Relaxed structures: NaH3ZnO3

Films of NaH3ZnO3 were cut with (100) or (110) faces. Each has the bulk's composition, and bare surfaces. The in-plane lattice was held at the bulk's, and all atoms relaxed.

NaH3ZnO3 (P42bc), relaxed in HSE06:
{"group": "P4_2bc", "cell": {"a": 10.791, "c": 5.409}, "sites": [["H", "8c", 0.0149, 0.3562, 0.9056], ["H", "8c", 0.137, 0.1881, 0.9288], ["H", "8c", 0.1383, 0.322, 0.2475], ["Na", "8c", 0.0926, 0.879, 0.9663], ["O", "8c", 0.0684, 0.6692, 0.8559], ["O", "8c", 0.0987, 0.866, 0.4205], ["O", "8c", 0.1216, 0.3178, 0.4233], ["Zn", "8c", 0.0561, 0.692, 0.4901]]}

NaH3ZnO3 (P42bc), relaxed in PBEsol:
{"group": "P4_2bc", "cell": {"a": 10.712, "c": 5.257}, "sites": [["H", "8c", 0.0217, 0.3584, 0.9121], ["H", "8c", 0.1406, 0.191, 0.9317], ["H", "8c", 0.1435, 0.3225, 0.2371], ["Na", "8c", 0.0918, 0.8785, 0.9583], ["O", "8c", 0.0647, 0.668, 0.8628], ["O", "8c", 0.0993, 0.865, 0.4263], ["O", "8c", 0.126, 0.3184, 0.4221], ["Zn", "8c", 0.0541, 0.6902, 0.4876]]}

NaH3ZnO3 (P42bc), relaxed in r2SCAN:
{"group": "P4_2bc", "cell": {"a": 10.769, "c": 5.234}, "sites": [["H", "8c", 0.0173, 0.3581, 0.9144], ["H", "8c", 0.1363, 0.189, 0.93], ["H", "8c", 0.1413, 0.3216, 0.2401], ["Na", "8c", 0.0921, 0.8804, 0.9541], ["O", "8c", 0.0661, 0.6695, 0.8651], ["O", "8c", 0.0991, 0.8673, 0.4269], ["O", "8c", 0.1223, 0.3142, 0.4214], ["Zn", "8c", 0.0556, 0.6924, 0.4861]]}

The (100) surface of NaH3ZnO3 (P42bc), 10.7 Å film, relaxed in HSE06:
64
Lattice="10.7918 0 0 0 5.4076 0 0 0 22.4478" pbc="T T F"
H 6.798 3.083 6.37
O 1.356 0.43 6.539
H 1.56 1.379 6.487
H 0.141 3.119 6.749
O 10.042 3.508 6.664
H 3.752 0.36 6.756
Zn 10.395 5.382 6.807
H 2.014 4.004 6.867
O 2.03 3.082 7.156
O 4.528 0.495 7.299
Na 4.401 2.814 7.33
O 6.835 3.163 7.324
Na 6.613 0.126 7.653
O 8.911 0.76 7.722
Zn 8.688 2.755 7.826
H 1.669 0.536 8.326
H 9.096 0.542 8.669
Zn 2.061 2.791 9.066
O 1.792 0.823 9.254
Na 4.037 0.201 9.517
O 8.73 3.121 9.74
O 3.912 3.162 9.661
Na 6.339 2.875 9.927
H 8.8 4.068 9.926
H 10.589 3.212 9.989
O 6.449 0.435 10.06
H 7.413 0.4 10.135
O 0.683 3.503 10.27
O 9.413 0.44 10.377
H 9.248 1.395 10.386
Zn 0.54 0.066 10.526
H 3.836 3.12 10.621
H 9.232 3.12 11.827
Zn 5.936 0.066 11.921
O 4.017 0.44 12.071
H 3.852 1.395 12.062
O 6.079 3.503 12.178
H 2.017 0.4 12.313
O 1.053 0.435 12.388
Na 0.943 2.875 12.521
H 5.193 3.212 12.459
H 3.404 4.068 12.521
O 3.334 3.121 12.708
O 9.308 3.162 12.787
Na 9.433 0.201 12.931
O 7.188 0.823 13.194
Zn 7.456 2.791 13.382
H 3.7 0.542 13.778
H 7.065 0.536 14.122
Zn 3.292 2.755 14.622
O 3.515 0.76 14.726
Na 1.217 0.126 14.795
O 9.924 0.495 15.149
Na 9.797 2.814 15.118
O 1.439 3.163 15.123
O 7.426 3.082 15.292
H 7.41 4.004 15.58
Zn 4.999 5.382 15.641
H 9.148 0.36 15.692
H 5.537 3.119 15.699
O 4.647 3.508 15.783
O 6.752 0.43 15.908
H 6.956 1.379 15.961
H 1.402 3.083 16.078

The (100) surface of NaH3ZnO3 (P42bc), 10.7 Å film, relaxed in PBEsol:
64
Lattice="10.7115 0 0 0 5.2569 0 0 0 22.4478" pbc="T T F"
H 6.806 2.974 6.399
O 1.414 0.411 6.591
H 1.615 1.386 6.556
O 10.027 3.381 6.716
H 3.615 0.323 6.809
Zn 10.366 0 6.9
H 0.242 3.016 6.854
H 1.979 3.927 6.864
O 1.98 2.986 7.164
O 4.46 0.401 7.287
Na 4.366 2.814 7.335
O 6.802 3.034 7.37
Na 6.566 0.187 7.65
O 8.856 0.707 7.791
Zn 8.665 2.7 7.882
H 1.655 0.485 8.296
H 9.045 0.502 8.773
Zn 2.024 2.73 9.083
O 1.777 0.764 9.252
Na 4.011 0.233 9.528
O 3.872 3.048 9.681
O 8.68 3.041 9.812
Na 6.281 2.842 9.928
H 10.436 3.092 9.988
H 8.742 4.009 10.008
O 6.393 0.399 10.062
H 7.373 0.373 10.163
O 0.636 3.371 10.281
O 9.295 0.437 10.383
H 9.119 1.414 10.397
Zn 0.512 0.079 10.524
H 3.775 3.013 10.658
H 9.131 3.013 11.789
Zn 5.868 0.079 11.924
O 3.939 0.437 12.065
H 3.763 1.414 12.05
O 5.992 3.371 12.167
H 2.018 0.373 12.285
O 1.037 0.399 12.386
H 3.386 4.009 12.44
Na 0.926 2.842 12.52
H 5.08 3.092 12.46
O 3.324 3.041 12.635
O 9.227 3.048 12.766
Na 9.367 0.233 12.92
O 7.132 0.764 13.195
Zn 7.379 2.73 13.365
H 3.689 0.502 13.675
H 7.011 0.485 14.152
Zn 3.309 2.7 14.566
O 3.501 0.707 14.656
Na 1.21 0.187 14.798
Na 9.722 2.814 15.113
O 1.446 3.034 15.078
O 9.816 0.401 15.161
O 7.336 2.986 15.284
Zn 5.01 0 15.548
H 8.971 0.323 15.639
H 5.598 3.016 15.594
H 7.334 3.927 15.584
O 4.672 3.381 15.732
O 6.77 0.411 15.857
H 6.97 1.386 15.892
H 1.45 2.974 16.049

The (100) surface of NaH3ZnO3 (P42bc), 10.7 Å film, relaxed in r2SCAN:
64
Lattice="10.7686 0 0 0 5.2343 0 0 0 22.4478" pbc="T T F"
H 6.788 2.944 6.42
O 1.373 0.424 6.495
H 1.595 1.376 6.498
O 10.039 3.363 6.695
H 3.676 0.336 6.771
H 0.165 2.975 6.792
Zn 10.407 0.007 6.864
H 1.998 3.915 6.861
O 2.037 2.994 7.17
O 4.487 0.405 7.283
Na 4.385 2.833 7.325
O 6.815 3.009 7.38
Na 6.593 0.2 7.646
O 8.896 0.689 7.789
Zn 8.685 2.691 7.883
H 1.682 0.462 8.316
H 9.087 0.48 8.741
Zn 2.057 2.726 9.076
O 1.797 0.751 9.246
Na 4.052 0.255 9.528
O 3.915 3.033 9.662
O 8.683 3.032 9.793
Na 6.314 2.85 9.885
O 6.432 0.396 10.037
H 10.547 3.062 9.994
H 8.782 3.976 10.004
H 7.399 0.382 10.124
O 0.664 3.343 10.293
O 9.386 0.434 10.446
H 9.193 1.389 10.426
Zn 0.535 0.083 10.54
H 3.834 3.012 10.626
H 9.219 3.012 11.822
Zn 5.919 0.083 11.908
O 4.001 0.434 12.002
H 3.809 1.389 12.022
O 6.048 3.343 12.154
H 2.014 0.382 12.324
O 1.048 0.396 12.411
H 3.398 3.976 12.443
H 5.162 3.062 12.454
Na 0.93 2.85 12.563
O 3.299 3.032 12.655
O 9.3 3.033 12.786
Na 9.436 0.255 12.92
O 7.181 0.751 13.202
Zn 7.441 2.726 13.372
H 3.703 0.48 13.707
H 7.066 0.462 14.132
Zn 3.301 2.691 14.565
O 3.511 0.689 14.659
Na 1.209 0.2 14.801
Na 9.769 2.833 15.123
O 1.431 3.009 15.068
O 9.871 0.405 15.165
O 7.421 2.994 15.278
Zn 5.022 0.007 15.584
H 7.383 3.915 15.587
H 9.061 0.336 15.677
H 5.549 2.975 15.656
O 4.654 3.363 15.752
H 6.98 1.376 15.949
O 6.757 0.424 15.952
H 1.403 2.944 16.028

The (110) surface of NaH3ZnO3 (P42bc), 7.6 Å film, relaxed in HSE06:
64
Lattice="5.4076 0 0 0 15.262 0 0 0 20.0597" pbc="T T F"
H 0.31 1.155 6.026
H 3.014 6.476 6.026
O 5.219 1.274 6.832
O 2.515 6.357 6.832
O 3.656 9.461 6.766
H 3.295 10.347 6.834
H 0.591 12.546 6.834
O 0.952 13.432 6.766
H 3.305 2.697 7.12
H 0.601 4.933 7.12
H 3.644 0.309 7.548
H 0.941 7.322 7.548
Zn 5.341 9.507 7.518
Zn 2.637 13.386 7.518
Zn 0.079 2.712 8.044
O 3.483 3.126 7.961
O 0.779 4.505 7.961
Zn 2.783 4.919 8.044
O 0.565 7.861 8.263
O 3.269 15.032 8.263
Na 2.979 7.947 8.408
Na 0.276 14.946 8.408
H 1.512 11.093 8.54
H 4.216 11.8 8.54
O 0.556 10.942 8.576
O 3.26 11.951 8.576
Na 2.993 1.66 9.677
O 0.544 1.819 9.745
O 3.248 5.812 9.745
Na 0.289 5.971 9.677
H 3.205 10.186 9.686
H 0.501 12.707 9.686
O 3.248 9.45 10.314
O 0.544 13.443 10.314
H 0.501 2.555 10.374
H 3.205 5.076 10.374
Na 0.289 9.291 10.383
Na 2.993 13.602 10.383
O 3.26 3.311 11.484
H 4.216 3.462 11.52
H 1.512 4.169 11.52
O 0.556 4.32 11.484
Na 0.276 0.316 11.652
Na 2.979 7.315 11.652
O 3.269 0.23 11.796
O 0.565 7.401 11.796
Zn 2.783 10.343 12.016
Zn 0.079 12.55 12.016
O 0.779 10.757 12.099
O 3.483 12.136 12.099
Zn 2.637 1.876 12.542
Zn 5.341 5.755 12.542
H 0.941 7.94 12.512
H 3.644 14.953 12.512
H 0.601 10.328 12.939
H 3.305 12.564 12.939
H 0.591 2.716 13.226
H 3.295 4.915 13.226
O 2.515 8.905 13.228
O 5.219 13.988 13.228
O 0.952 1.83 13.294
O 3.656 5.801 13.294
H 3.014 8.786 14.034
H 0.31 14.107 14.034

The (110) surface of NaH3ZnO3 (P42bc), 7.6 Å film, relaxed in PBEsol:
64
Lattice="5.2569 0 0 0 15.1484 0 0 0 20.0597" pbc="T T F"
H 0.212 1.053 6.033
H 2.84 6.521 6.033
O 4.979 1.228 6.85
O 2.35 6.346 6.85
O 3.525 9.452 6.801
O 0.897 13.271 6.801
H 3.18 10.348 6.985
H 0.551 12.374 6.985
H 3.166 2.637 7.092
H 0.538 4.938 7.092
Zn 5.216 9.468 7.536
Zn 2.587 13.255 7.536
H 3.62 0.29 7.553
H 0.991 7.284 7.553
O 3.325 3.084 7.944
O 0.697 4.491 7.944
Zn 0.077 2.687 8.018
Zn 2.706 4.887 8.018
O 0.552 7.816 8.273
O 3.18 14.907 8.273
Na 2.983 7.88 8.445
Na 0.355 14.842 8.445
O 0.567 10.92 8.594
H 1.546 11.064 8.569
H 4.175 11.659 8.569
O 3.195 11.803 8.594
Na 2.984 1.639 9.695
O 0.504 1.819 9.733
O 3.132 5.755 9.733
Na 0.356 5.935 9.695
H 3.117 10.157 9.7
H 0.489 12.566 9.7
O 3.132 9.393 10.326
O 0.504 13.33 10.326
H 0.489 2.582 10.36
H 3.117 4.992 10.36
Na 0.356 9.213 10.365
Na 2.984 13.51 10.365
O 3.195 3.346 11.466
H 4.175 3.489 11.491
H 1.546 4.085 11.491
O 0.567 4.229 11.466
Na 0.355 0.306 11.615
Na 2.983 7.268 11.615
O 3.18 0.242 11.786
O 0.552 7.332 11.786
Zn 2.706 10.261 12.041
Zn 0.077 12.461 12.041
O 0.697 10.658 12.116
O 3.325 12.065 12.116
Zn 2.587 1.894 12.524
Zn 5.216 5.681 12.524
H 0.991 7.865 12.506
H 3.62 14.858 12.506
H 0.538 10.211 12.968
H 3.166 12.512 12.968
H 0.551 2.774 13.075
H 3.18 4.8 13.075
O 2.35 8.802 13.21
O 4.979 13.92 13.21
O 0.897 1.878 13.259
O 3.525 5.696 13.259
H 2.84 8.628 14.027
H 0.212 14.095 14.027

The (110) surface of NaH3ZnO3 (P42bc), 7.6 Å film, relaxed in r2SCAN:
64
Lattice="5.2343 0 0 0 15.2291 0 0 0 20.0597" pbc="T T F"
H 0.339 1.187 6.021
H 2.956 6.428 6.021
O 5.086 1.282 6.839
O 2.469 6.333 6.839
O 3.491 9.46 6.763
H 3.137 10.353 6.817
H 0.52 12.49 6.817
O 0.874 13.384 6.763
H 3.124 2.657 7.134
H 0.507 4.958 7.134
Zn 5.171 9.522 7.52
Zn 2.554 13.321 7.52
H 3.488 0.308 7.566
H 0.871 7.306 7.566
O 3.3 3.074 7.985
O 0.683 4.54 7.985
Zn 0.092 2.717 8.052
Zn 2.709 4.898 8.052
O 0.506 7.854 8.284
O 3.123 14.989 8.284
Na 2.955 7.891 8.418
Na 0.338 14.953 8.418
O 0.585 10.923 8.594
H 1.545 11.08 8.55
H 4.162 11.764 8.55
O 3.203 11.92 8.594
Na 2.975 1.626 9.727
Na 0.358 5.988 9.727
H 3.097 10.156 9.673
H 0.48 12.688 9.673
O 0.492 1.801 9.757
O 3.109 5.814 9.757
Na 0.358 9.241 10.333
O 3.109 9.415 10.303
O 0.492 13.428 10.303
Na 2.975 13.603 10.333
H 0.48 2.541 10.386
H 3.097 5.073 10.386
O 3.203 3.309 11.465
H 4.162 3.465 11.51
H 1.545 4.149 11.51
O 0.585 4.306 11.465
Na 0.338 0.276 11.642
Na 2.955 7.338 11.642
O 3.123 0.24 11.776
O 0.506 7.375 11.776
Zn 2.709 10.331 12.008
Zn 0.092 12.512 12.008
O 0.683 10.689 12.075
O 3.3 12.155 12.075
Zn 2.554 1.908 12.539
Zn 5.171 5.707 12.539
H 0.871 7.923 12.494
H 3.488 14.921 12.494
H 0.507 10.272 12.926
H 3.124 12.572 12.926
H 0.52 2.739 13.243
H 3.137 4.876 13.243
O 2.469 8.896 13.22
O 5.086 13.947 13.22
O 0.874 1.845 13.297
O 3.491 5.769 13.297
H 2.956 8.801 14.039
H 0.339 14.043 14.039
